Crystal record: PbCdSeS (I-4m2)

PbCdSeS was built from SnZnS2 (Pm; itself made from SnO by substitution) by replacing Zn by Cd, then replacing Sn by Pb, then replacing 50% of the S by Se in an ordered pattern.

How was it computed?
Structure relaxed by LDA in a DFT program. Relaxed separately: the machine-learned potential MACE-MPA-0 and r2SCAN.

Computing times, on virtual CPUs of a shared Intel Xeon (Granite Rapids) server
Method | k-points | One run
LDA | 7×7×7 | 3.5 min on 1 CPU
r2SCAN | 7×7×7 | 3.7 min on 1 CPU
MACE-MPA-0 | n/a | under 1 s on 1 CPU
One run is the wall time to compute the 8-atom cell from scratch, at fixed geometry with those k-points, plus any analysis of its bands, orbitals and charges, which differs between methods.

A machine-learned potential finds that this structure, once disturbed, distorts and gains at least 36 meV per atom. The density of states is a broadened average over interpolated bands, and can be 20% or more from the value at the Fermi level itself. The formation energy's elemental references include the S8 molecule.

Where are the atoms?
The crystal is tetragonal, I-4m2 (No. 119), with a = 5.725 Å, c = 11.387 Å. Its sites are Se 2a (0, 0, 0), 2c (0, 1/2, 1/4); S 2b (0, 0, 1/2), 2d (1/2, 0, 1/4); Cd 4f (1/2, 0, 0.0069); Pb 4e (0, 0, 0.2561).

What does the calculation predict?
Property | LDA | MACE-MPA-0 | r2SCAN
Formation energy (eV/atom) | −0.486 | −0.477 | −0.615
Volume per atom (Å³) | 23.33 | 25.63 | 24.93
Density of states within 0.4 eV of E_F (states/eV per atom) | 0.16 | n/a | 0.12

It has no band gap in LDA.

What is known of its stability?
At 0 K, MACE-MPA-0 finds it unstable, with imaginary vibration at the zone centre (down to 57i cm⁻¹).